Computed properties of FePt3Zn2 (P4/mmm)

The starting structure is a calculated one from the Alexandria database (agm005707064).

The geometry is from r2SCAN (our DFT code, 500 eV cutoff) under symmetry constraints. Single-point runs followed with PBEsol+SOC (VASP). Values from the hybrid HSE06 (our DFT code) and PBEsol (our DFT code) follow a separate relaxation.

Computing times, on virtual CPUs of a shared AMD EPYC server
Method | k-points | One run
r2SCAN (our DFT code) | 11×11×4 | 94 s on 1 CPU
r2SCAN (VASP) | 11×11×4 | not given
PBEsol (our DFT code) | 11×11×4 | 52 s on 1 CPU
PBEsol+SOC (VASP) | 11×11×4 | not given
r2SCAN (our DFT code, second run) | 11×11×4 | 61 s on 1 CPU
HSE06 (our DFT code) | 9×9×3 | 58 s on 6 CPUs
HSE12s (our DFT code) | 9×9×3 | 2 min on 6 CPUs
PBEsol+DMFT (w2dynamics) | 16×16×6 | not given
One run is the wall time to compute the 6-atom cell from scratch, at fixed geometry with those k-points, plus any analysis of its bands, orbitals and charges, which differs between methods. DMFT's k-points and times are for primitive cells, which can have fewer atoms, and one run covers its bands and all the iterations of its loop.

A machine-learned potential finds that this structure, once disturbed, distorts and gains at least 43 meV per atom. HSE06 tends to make a metal's bands too wide and its moments too large, so a GGA is often nearer to measurement. The density of states is a broadened average over interpolated bands, and can be 20% or more from the value at the Fermi level itself. Bulk FePt3Zn2 was computed with parallel spins. At its relaxed geometry under PBEsol, the lower of two antiparallel starts ends within 15 meV per magnetic atom, so the true order is left open.

The crystal is tetragonal (P4/mmm). Its primitive cell in extended XYZ format, in Å:
6
Lattice="3.1575 0 0 0 3.1575 0 0 0 8.5412" pbc="T T T"
Fe 0 0 0
Zn 0 0 2.846
Zn 0 0 5.695
Pt 1.579 1.579 4.271
Pt 1.579 1.579 1.406
Pt 1.579 1.579 7.135

Property | r2SCAN | HSE06 | PBEsol | PBEsol+SOC
Formation energy (eV/atom) | −0.479 | −0.613 | −0.364 | n/a
Spin moment per atom (μB) | 0.63 | 0.68 | 0.60 | 0.60
Volume per atom (Å³) | 14.19 | 14.36 | 13.92 | n/a
Density of states at E_F (states/eV per atom) | 0.43 | 0.33 | 0.65 | 0.66
Highest phonon at Γ (cm⁻¹) | n/a | 227 | 207 | n/a

It has no band gap in r2SCAN, and the states at the Fermi level are mainly Fe d and Pt d. It has none in HSE06 or HSE12s either. The machine-learned potential MACE-MPA-0 has no result, as it relaxes the parent to another structure. Dynamical mean-field theory (PBEsol+DMFT in w2dynamics; U = 6.6 eV and J = 0.82 eV on Fe d) describes the paramagnet at 600 K. Such results depend on U and J. The paramagnet is a metal whose carriers scatter strongly off the large moments of Fe, so no mass enhancement is given. It has unscreened d moments of up to 2.9 μB.

At 0 K, PBEsol finds it unstable against strain.